Relaxed structures: CsCdF3

In CsCdF3, one Cd atom in 8 was replaced by In or Hg. All runs used one cell of 40 atoms, in which the atoms and the lattice relaxed.

CsCdF3 (Pm-3m), relaxed in LDA (SIESTA):
{"group": "Pm-3m", "cell": {"a": 4.359}, "sites": [["Cd", "1b", 0.5, 0.5, 0.5], ["Cs", "1a", 0, 0, 0], ["F", "3c", 0, 0.5, 0.5]]}

In substituting for Cd in CsCdF3 (Pm-3m), 1 in 8, relaxed in PBE (GPAW):
{"group": "Pm-3m", "cell": {"a": 9.128}, "sites": [["Cd", "1b", 0.5, 0.5, 0.5], ["Cd", "3c", 0, 0.5, 0.5], ["Cd", "3d", 0, 0, 0.5], ["Cs", "8g", 0.2532, 0.2532, 0.2532], ["F", "6e", 0, 0, 0.2405], ["F", "6f", 0.251, 0.5, 0.5], ["F", "12h", 0, 0.2501, 0.5], ["In", "1a", 0, 0, 0]]}

In substituting for Cd in CsCdF3 (Pm-3m), 1 in 8, relaxed in LDA (SIESTA):
{"group": "Pm-3m", "cell": {"a": 8.75}, "sites": [["Cd", "1b", 0.5, 0.5, 0.5], ["Cd", "3c", 0, 0.5, 0.5], ["Cd", "3d", 0, 0, 0.5], ["Cs", "8g", 0.2531, 0.2531, 0.2531], ["F", "6e", 0, 0, 0.2468], ["F", "6f", 0.2506, 0.5, 0.5], ["F", "12h", 0, 0.2503, 0.5], ["In", "1a", 0, 0, 0]]}

Hg substituting for Cd in CsCdF3 (Pm-3m), 1 in 8, relaxed in PBE (GPAW):
{"group": "Pm-3m", "cell": {"a": 9.127}, "sites": [["Cd", "1b", 0.5, 0.5, 0.5], ["Cd", "3c", 0, 0.5, 0.5], ["Cd", "3d", 0, 0, 0.5], ["Cs", "8g", 0.2508, 0.2508, 0.2508], ["F", "6e", 0, 0, 0.2555], ["F", "6f", 0.2503, 0.5, 0.5], ["F", "12h", 0, 0.2506, 0.5], ["Hg", "1a", 0, 0, 0]]}

Hg substituting for Cd in CsCdF3 (Pm-3m), 1 in 8, relaxed in LDA (SIESTA):
{"group": "Pm-3m", "cell": {"a": 8.743}, "sites": [["Cd", "1b", 0.5, 0.5, 0.5], ["Cd", "3c", 0, 0.5, 0.5], ["Cd", "3d", 0, 0, 0.5], ["Cs", "8g", 0.2502, 0.2502, 0.2502], ["F", "6e", 0, 0, 0.2549], ["F", "6f", 0.2502, 0.5, 0.5], ["F", "12h", 0, 0.2504, 0.5], ["Hg", "1a", 0, 0, 0]]}
